Crystal record: Pd3Pt2AuIn6 (Immm)

This crystal was built from PdNiIn2 (Fm-3m) by replacing Ni by Pt, then replacing 33.3% of the Pt by Au in an ordered pattern.

The DFT code relaxed the cell in PBEsol, with the DFT code's soft PAW datasets, plane waves to 420 eV, Gaussian smearing of 0.1 eV. A copy was also relaxed with the hybrid HSE06, the machine-learned potential PET-OMat-S and r2SCAN.

Computing times, on virtual CPUs of a shared Intel Xeon server
Method | k-points | One run
PBEsol | 7×7×7 | 4.7 min on 1 CPU
r2SCAN | 7×7×7 | 2.1 min on 2 CPUs
HSE06 | 7×7×7 | 2.7 min on 16 CPUs
PET-OMat-S | n/a | under 1 s on 1 CPU
One run is the wall time to compute the 12-atom cell from scratch, at fixed geometry with those k-points, plus any analysis of its bands, orbitals and charges, which differs between methods.

PBEsol: This metal's shear constants change too much with the k-mesh or smearing to give. HSE06 tends to make a metal's bands too wide and its moments too large, so a GGA is often nearer to measurement. The density of states is a broadened average over interpolated bands, and can be 20% or more from the value at the Fermi level itself.

Orthorhombic, Immm (No. 71), with a = 4.614 Å, b = 6.649 Å, c = 13.762 Å
Au 2a (0, 0, 0)
Pt 4i (0, 0, 0.3329)
Pd 2d (0, 1/2, 0), 4j (1/2, 0, 0.1597)
In 4h (0, 0.241, 1/2), 8l (0, 0.255, 0.1702)

At 0 K, PET-OMat-S finds no imaginary vibration in a supercell of 48 atoms.

Property | Method and value
Formation energy (eV/atom) | PBEsol gives −0.422, HSE06 gives −0.590, PET-OMat-S gives −0.409, r2SCAN gives −0.475
Volume per atom (Å³) | PBEsol gives 17.59, HSE06 gives 17.89, PET-OMat-S gives 18.57, r2SCAN gives 17.89
Bulk modulus (GPa) | PBEsol gives 137, PET-OMat-S gives 107, r2SCAN gives 132
Density of states within 0.4 eV of E_F (states/eV per atom) | PBEsol gives 0.33, HSE06 gives 0.26, r2SCAN gives 0.30

It has no band gap in PBEsol. It has none in HSE06 either.